Relaxed structures: ScSe

In ScSe, one Se atom in 18 was replaced by S, Br or I. All runs used one cell of 36 atoms, in which the atoms and the lattice relaxed.

ScSe (P-6m2), relaxed in HSE06:
{"group": "P-6m2", "cell": {"a": 3.647, "c": 3.545}, "sites": [["Sc", "1b", 0, 0, 0.5], ["Se", "1c", "1/3", "2/3", 0]]}

S substituting for Se in ScSe (P-6m2), 1 in 18, relaxed in r2SCAN:
{"group": "R3m", "cell": {"a": 10.977, "c": 21.223}, "sites": [["S", "3a", 0, 0, 0.9722], ["Sc", "9b", 0.1078, 0.2156, 0.0541], ["Sc", "9b", 0.1079, 0.2159, 0.8903], ["Sc", "9b", 0.1096, 0.5548, 0.0558], ["Sc", "9b", 0.1098, 0.5549, 0.8889], ["Sc", "9b", 0.11, 0.555, 0.3889], ["Sc", "9b", 0.1101, 0.555, 0.2219], ["Se", "3a", 0, 0, 0.1397], ["Se", "3a", 0, 0, 0.3057], ["Se", "3a", 0, 0, 0.4719], ["Se", "3a", 0, 0, 0.6388], ["Se", "3a", 0, 0, 0.8051], ["Se", "18c", 0.0007, 0.334, 0.6389], ["Se", "18c", 0.001, 0.3339, 0.8056]]}

S substituting for Se in ScSe (P-6m2), 1 in 18, relaxed in PBEsol:
{"group": "R3m", "cell": {"a": 10.817, "c": 21.049}, "sites": [["S", "3a", 0, 0, 0.9722], ["Sc", "9b", 0.1082, 0.2164, 0.0541], ["Sc", "9b", 0.1084, 0.2167, 0.8904], ["Sc", "9b", 0.11, 0.555, 0.0558], ["Sc", "9b", 0.1105, 0.5552, 0.8889], ["Sc", "9b", 0.1105, 0.5552, 0.2219], ["Sc", "9b", 0.1106, 0.5553, 0.3889], ["Se", "3a", 0, 0, 0.1394], ["Se", "3a", 0, 0, 0.3057], ["Se", "3a", 0, 0, 0.472], ["Se", "3a", 0, 0, 0.6388], ["Se", "3a", 0, 0, 0.8052], ["Se", "18c", 0.0006, 0.3337, 0.6389], ["Se", "18c", 0.0013, 0.3339, 0.8056]]}

S substituting for Se in ScSe (P-6m2), 1 in 18, relaxed in HSE06:
{"group": "R3m", "cell": {"a": 10.922, "c": 21.21}, "sites": [["S", "3a", 0, 0, 0.972], ["Sc", "9b", 0.1074, 0.2148, 0.0541], ["Sc", "9b", 0.1076, 0.2153, 0.8903], ["Sc", "9b", 0.1093, 0.5546, 0.889], ["Sc", "9b", 0.1093, 0.5547, 0.3889], ["Sc", "9b", 0.1093, 0.5547, 0.0559], ["Sc", "9b", 0.1099, 0.5549, 0.2219], ["Se", "3a", 0, 0, 0.1401], ["Se", "3a", 0, 0, 0.3058], ["Se", "3a", 0, 0, 0.4718], ["Se", "3a", 0, 0, 0.6389], ["Se", "3a", 0, 0, 0.8048], ["Se", "18c", 0.0009, 0.3342, 0.6389], ["Se", "18c", 0.0011, 0.334, 0.8056]]}

Br substituting for Se in ScSe (P-6m2), 1 in 18, relaxed in r2SCAN:
{"group": "R3m", "cell": {"a": 10.987, "c": 21.355}, "sites": [["Br", "3a", 0, 0, 0.9722], ["Sc", "9b", 0.1031, 0.5516, 0.7241], ["Sc", "9b", 0.104, 0.552, 0.5535], ["Sc", "9b", 0.1097, 0.2193, 0.3887], ["Sc", "9b", 0.1101, 0.2201, 0.2218], ["Sc", "9b", 0.1105, 0.5553, 0.3891], ["Sc", "9b", 0.1105, 0.5553, 0.2228], ["Se", "3a", 0, 0, 0.1363], ["Se", "3a", 0, 0, 0.305], ["Se", "3a", 0, 0, 0.4731], ["Se", "3a", 0, 0, 0.6394], ["Se", "3a", 0, 0, 0.8072], ["Se", "18c", 0, 0.3322, 0.9722], ["Se", "18c", 0.0006, 0.3325, 0.4722]]}

Br substituting for Se in ScSe (P-6m2), 1 in 18, relaxed in PBEsol:
{"group": "R3m", "cell": {"a": 10.826, "c": 21.17}, "sites": [["Br", "3a", 0, 0, 0.9723], ["Sc", "9b", 0.1052, 0.5526, 0.7239], ["Sc", "9b", 0.1056, 0.5528, 0.5538], ["Sc", "9b", 0.1103, 0.2206, 0.3886], ["Sc", "9b", 0.1106, 0.5553, 0.3891], ["Sc", "9b", 0.1107, 0.2214, 0.2219], ["Sc", "9b", 0.111, 0.5555, 0.2227], ["Se", "3a", 0, 0, 0.1371], ["Se", "3a", 0, 0, 0.305], ["Se", "3a", 0, 0, 0.4726], ["Se", "3a", 0, 0, 0.6393], ["Se", "3a", 0, 0, 0.8069], ["Se", "18c", 0.0001, 0.3322, 0.9722], ["Se", "18c", 0.0005, 0.3325, 0.4722]]}

Br substituting for Se in ScSe (P-6m2), 1 in 18, relaxed in HSE06:
{"group": "R3m", "cell": {"a": 10.933, "c": 21.337}, "sites": [["Br", "3a", 0, 0, 0.9724], ["Sc", "9b", 0.1013, 0.5507, 0.7242], ["Sc", "9b", 0.1038, 0.5519, 0.5535], ["Sc", "9b", 0.109, 0.2181, 0.3886], ["Sc", "9b", 0.1097, 0.2194, 0.2215], ["Sc", "9b", 0.1101, 0.555, 0.2231], ["Sc", "9b", 0.1108, 0.5554, 0.389], ["Se", "3a", 0, 0, 0.1358], ["Se", "3a", 0, 0, 0.3048], ["Se", "3a", 0, 0, 0.4737], ["Se", "3a", 0, 0, 0.6393], ["Se", "3a", 0, 0, 0.8071], ["Se", "18c", 0.0003, 0.3327, 0.9722], ["Se", "18c", 0.0007, 0.335, 0.1389]]}

I substituting for Se in ScSe (P-6m2), 1 in 18, relaxed in r2SCAN:
{"group": "R3m", "cell": {"a": 11.031, "c": 21.423}, "sites": [["I", "3a", 0, 0, 0.9723], ["Sc", "9b", 0.0967, 0.5483, 0.7252], ["Sc", "9b", 0.0984, 0.5492, 0.5523], ["Sc", "9b", 0.1089, 0.2179, 0.3886], ["Sc", "9b", 0.1096, 0.2192, 0.2218], ["Sc", "9b", 0.1106, 0.5553, 0.2232], ["Sc", "9b", 0.111, 0.5555, 0.3888], ["Se", "3a", 0, 0, 0.1369], ["Se", "3a", 0, 0, 0.3049], ["Se", "3a", 0, 0, 0.4737], ["Se", "3a", 0, 0, 0.6393], ["Se", "3a", 0, 0, 0.8062], ["Se", "18c", 0.0003, 0.3329, 0.3056], ["Se", "18c", 0.0014, 0.3363, 0.1389]]}

I substituting for Se in ScSe (P-6m2), 1 in 18, relaxed in PBEsol:
{"group": "R3m", "cell": {"a": 10.866, "c": 21.239}, "sites": [["I", "3a", 0, 0, 0.9723], ["Sc", "9b", 0.0988, 0.5494, 0.7252], ["Sc", "9b", 0.0998, 0.5499, 0.5524], ["Sc", "9b", 0.1097, 0.2194, 0.3884], ["Sc", "9b", 0.1104, 0.2209, 0.2219], ["Sc", "9b", 0.1108, 0.5554, 0.3888], ["Sc", "9b", 0.1111, 0.2222, 0.5565], ["Se", "3a", 0, 0, 0.1373], ["Se", "3a", 0, 0, 0.3049], ["Se", "3a", 0, 0, 0.473], ["Se", "3a", 0, 0, 0.6394], ["Se", "3a", 0, 0, 0.8064], ["Se", "18c", 0.0005, 0.3337, 0.9722], ["Se", "18c", 0.0016, 0.3366, 0.1389]]}

I substituting for Se in ScSe (P-6m2), 1 in 18, relaxed in HSE06:
{"group": "R3m", "cell": {"a": 10.978, "c": 21.397}, "sites": [["I", "3a", 0, 0, 0.9727], ["Sc", "9b", 0.0941, 0.547, 0.7252], ["Sc", "9b", 0.098, 0.549, 0.5524], ["Sc", "9b", 0.1082, 0.2163, 0.3886], ["Sc", "9b", 0.1092, 0.2184, 0.2215], ["Sc", "9b", 0.1101, 0.555, 0.2235], ["Sc", "9b", 0.1109, 0.2218, 0.722], ["Se", "3a", 0, 0, 0.1361], ["Se", "3a", 0, 0, 0.3046], ["Se", "3a", 0, 0, 0.4744], ["Se", "3a", 0, 0, 0.6393], ["Se", "3a", 0, 0, 0.8063], ["Se", "18c", 0.0007, 0.3326, 0.3055], ["Se", "18c", 0.0013, 0.3366, 0.139]]}
